Orthorhombic NaFe3Ir4O12 from first principles

The starting structure is that of NaRu4Cu3O12 (Im-3), with Cu replaced by Fe, and Ru replaced by Ir.

VASP relaxed the atoms and the lattice in PBE+U, with PBE PAW potentials (O, Na_pv, Fe_pv, Ir), a 520 eV cutoff, Gaussian smearing of 0.05 eV, U = 5.3 eV on Fe d and 4×4×4 k-points along the computed cell's own vectors. r2SCAN was run once at that geometry, with no U, from the same starting spins. The spins are collinear and spin–orbit coupling is left out, so no moment has an orbital part. An atom's moment is the part within a sphere round it, so the atoms' moments needn't add up to the cell's. In a test, such moments on V to Ni lay typically 0.2 to 0.4 μB from measured ordered moments. In a test, a search of spin orders like the one below ended with antiparallel spins for three in four known antiferromagnets, and with parallel ones for seven in eight ferromagnets.

Computing times, on virtual CPUs of a shared Intel Xeon server
Method | k-points | Work | Runs | Total CPU time
PBE+U (VASP) | 4×4×4 | 1 cell of 20 atoms, relaxed | 12 | 12 h
r2SCAN (VASP) | 4×4×4 | 1 cell of 20 atoms, fixed geometry | 1 | 5.6 h
A total includes any relaxation, mostly from another method's geometry, and further runs for band edges, spin states, other properties or references, whose cells and meshes can differ.

The relaxed crystal lies within 0.1 Å of the higher symmetry Im-3. In a test of crystals so near a higher symmetry, about one in twenty had stopped over 1 meV per atom short of its minimum. In a metal, r2SCAN tends to overstate moments. The PBE+U formation energy is against the pure elements, each relaxed by the same method but with no U on Fe. It includes the fitted corrections of Wang et al. (2021) that the Materials Project uses: −0.687 eV for each O and −2.256 eV for each Fe. In a test on known compounds, such values lay typically 0.05 eV per atom from measured enthalpies, and over 0.18 in one case of ten. It doesn't show whether the crystal is stable against other compounds.

The crystal is orthorhombic (Immm). Its 20-atom cell in extended XYZ format, in Å:
20
Lattice="-3.8315 3.7938 3.8099 3.8315 -3.7938 3.8099 3.8315 3.7938 -3.8099" pbc="T T T"
O 5.273 1.44 0
O -1.442 2.354 3.81
O 1.442 2.354 3.81
O 3.831 -1.441 2.396
O 1.387 0 5.317
O 1.387 0 2.302
O 0 2.352 1.414
O 2.444 3.794 -1.507
O 2.39 1.44 0
O 0 5.235 1.414
O 2.444 3.794 1.507
O 3.831 1.441 2.396
Na 0 0 0
Fe 0 0 3.81
Fe 0 3.794 0
Fe 3.831 0 0
Ir 1.916 1.897 -1.905
Ir 1.916 -1.897 1.905
Ir 1.916 1.897 1.905
Ir -1.916 1.897 1.905

Spin moments in μB, in the same order of atoms:
PBE+U: 0.00 0.00 0.00 −0.04 −0.02 −0.02 −0.04 −0.02 0.00 −0.04 −0.02 −0.04 0.00 3.70 3.70 −3.69 −0.12 −0.12 −0.12 −0.12
r2SCAN: 0.03 0.03 0.03 0.14 0.19 0.19 0.14 0.19 0.03 0.14 0.19 0.14 0.00 3.94 3.88 −3.91 0.50 0.50 0.50 0.50

Net spin moment of the 20-atom cell: PBE+U gives 3.06 μB, r2SCAN gives 7.61 μB
Formation energy: PBE+U gives −1.278 eV/atom
Volume: PBE+U gives 11.08 Å³ per atom

In PBE+U the state given has antiparallel spins that don't cancel, and no gap or one of under 0.1 eV. Its spins started with sizes of 5 μB on Fe. The crystal was first relaxed from a start with parallel spins, and one other pattern of signs was then tried at that geometry. That lay 48 meV per atom of Fe below the first state, so it was relaxed in its turn and is the one given. The first had parallel spins, with a net moment of 12.86 μB for this cell. An order that wasn't tried may lie lower. The relaxation kept the symmetry of the atoms and their starting spins. Any distortions of under 0.02 Å were then averaged out. The crystal started in the space group Im-3 and ended in Immm. That change may belong to this one state at 0 K, and need not be seen in a sample. r2SCAN reached another spin state than PBE+U did.